Relaxed structures: BaYSe2F

In BaYSe2F, every Se atom was replaced by S or Te. Each began in the structure of BaYSe2F, and the atoms and the lattice relaxed within its symmetry.

BaYS2F (P4/mmm), relaxed in PBEsol (Quantum ESPRESSO):
{"group": "P4/mmm", "cell": {"a": 5.293, "c": 4.305}, "sites": [["Ba", "1a", 0, 0, 0], ["F", "1c", 0.5, 0.5, 0], ["S", "2e", 0, 0.5, 0.5], ["Y", "1d", 0.5, 0.5, 0.5]]}

BaYS2F (P4/mmm), relaxed in LDA (GPAW):
{"group": "P4/mmm", "cell": {"a": 5.244, "c": 4.247}, "sites": [["Ba", "1a", 0, 0, 0], ["F", "1c", 0.5, 0.5, 0], ["S", "2e", 0, 0.5, 0.5], ["Y", "1d", 0.5, 0.5, 0.5]]}

BaYTe2F (P4/mmm), relaxed in PBEsol (Quantum ESPRESSO):
{"group": "P4/mmm", "cell": {"a": 5.954, "c": 4.34}, "sites": [["Ba", "1a", 0, 0, 0], ["F", "1c", 0.5, 0.5, 0], ["Te", "2e", 0, 0.5, 0.5], ["Y", "1d", 0.5, 0.5, 0.5]]}

BaYTe2F (P4/mmm), relaxed in LDA (GPAW):
{"group": "P4/mmm", "cell": {"a": 5.888, "c": 4.283}, "sites": [["Ba", "1a", 0, 0, 0], ["F", "1c", 0.5, 0.5, 0], ["Te", "2e", 0, 0.5, 0.5], ["Y", "1d", 0.5, 0.5, 0.5]]}

BaYTe2F (P4/mmm), held on the lattice of BaYSe2F, relaxed in r2SCAN (VASP):
{"group": "P4/mmm", "cell": {"a": 5.585, "c": 4.356}, "sites": [["Ba", "1a", 0, 0, 0], ["F", "1c", 0.5, 0.5, 0], ["Te", "2e", 0, 0.5, 0.5], ["Y", "1d", 0.5, 0.5, 0.5]]}

BaYTe2F (P4/mmm), held on the lattice of BaYSe2F, relaxed in PBEsol (Quantum ESPRESSO):
{"group": "P4/mmm", "cell": {"a": 5.531, "c": 4.314}, "sites": [["Ba", "1a", 0, 0, 0], ["F", "1c", 0.5, 0.5, 0], ["Te", "2e", 0, 0.5, 0.5], ["Y", "1d", 0.5, 0.5, 0.5]]}

BaYTe2F (P4/mmm), held on the lattice of BaYSe2F, relaxed in LDA (GPAW):
{"group": "P4/mmm", "cell": {"a": 5.475, "c": 4.257}, "sites": [["Ba", "1a", 0, 0, 0], ["F", "1c", 0.5, 0.5, 0], ["Te", "2e", 0, 0.5, 0.5], ["Y", "1d", 0.5, 0.5, 0.5]]}
